Relaxed structures: MgVAsO6

In MgVAsO6, every Mg atom was replaced by Ca or Zn. Each began in the structure of MgVAsO6, and the atoms and the lattice relaxed within its symmetry.

MgVAsO6 (Cm), unstable to distortion according to a learned potential, relaxed in vdW-DF (SIESTA):
{"group": "Cm", "cell": {"a": 9.8, "b": 3.71, "c": 6.754, "beta": 103.15}, "sites": [["As", "2a", 0.2282, 0, 0.1874], ["Mg", "2a", 0.4867, 0.5, 0.4746], ["O", "2a", 0.0616, 0, 0.2197], ["O", "2a", 0.1406, 0.5, 0.6197], ["O", "2a", 0.2492, 0.5, 0.114], ["O", "2a", 0.2641, 0, 0.9145], ["O", "2a", 0.3707, 0, 0.3961], ["O", "2a", 0.4243, 0.5, 0.7491], ["V", "2a", 0.2745, 0.5, 0.8249]]}

CaVAsO6 (Cm), relaxed in PBEsol (VASP):
{"group": "Cm", "cell": {"a": 10.471, "b": 3.703, "c": 6.901, "beta": 103.41}, "sites": [["As", "2a", 0.2376, 0, 0.1771], ["Ca", "2a", 0.498, 0.5, 0.48], ["O", "2a", 0.0875, 0, 0.2165], ["O", "2a", 0.1341, 0.5, 0.6387], ["O", "2a", 0.2553, 0, 0.9168], ["O", "2a", 0.2564, 0.5, 0.1132], ["O", "2a", 0.3703, 0, 0.3717], ["O", "2a", 0.3977, 0.5, 0.7536], ["V", "2a", 0.2632, 0.5, 0.8324]]}

CaVAsO6 (Cm), relaxed in vdW-DF (SIESTA):
{"group": "Cm", "cell": {"a": 10.416, "b": 3.82, "c": 7.031, "beta": 104.47}, "sites": [["As", "2a", 0.2313, 0, 0.1758], ["Ca", "2a", 0.4963, 0.5, 0.4787], ["O", "2a", 0.0737, 0, 0.1994], ["O", "2a", 0.1405, 0.5, 0.6333], ["O", "2a", 0.2576, 0, 0.9138], ["O", "2a", 0.2597, 0.5, 0.1134], ["O", "2a", 0.3619, 0, 0.3855], ["O", "2a", 0.4094, 0.5, 0.7656], ["V", "2a", 0.2697, 0.5, 0.8345]]}

ZnVAsO6 (Cm), unstable to distortion according to a learned potential, relaxed in PBEsol (VASP):
{"group": "Cm", "cell": {"a": 9.465, "b": 3.631, "c": 6.51, "beta": 101.98}, "sites": [["As", "2a", 0.2256, 0, 0.1847], ["O", "2a", 0.0546, 0, 0.2182], ["O", "2a", 0.1488, 0.5, 0.6183], ["O", "2a", 0.239, 0.5, 0.1148], ["O", "2a", 0.2692, 0, 0.9209], ["O", "2a", 0.3667, 0, 0.3958], ["O", "2a", 0.4359, 0.5, 0.7496], ["V", "2a", 0.2797, 0.5, 0.8265], ["Zn", "2a", 0.4804, 0.5, 0.4711]]}

ZnVAsO6 (Cm), unstable to distortion according to a learned potential, relaxed in vdW-DF (SIESTA):
{"group": "Cm", "cell": {"a": 9.668, "b": 3.758, "c": 6.664, "beta": 101.67}, "sites": [["As", "2a", 0.223, 0, 0.1845], ["O", "2a", 0.0503, 0, 0.2116], ["O", "2a", 0.1543, 0.5, 0.6233], ["O", "2a", 0.2407, 0.5, 0.1136], ["O", "2a", 0.2735, 0, 0.9202], ["O", "2a", 0.3616, 0, 0.3995], ["O", "2a", 0.4385, 0.5, 0.7523], ["V", "2a", 0.2829, 0.5, 0.8284], ["Zn", "2a", 0.4752, 0.5, 0.4667]]}
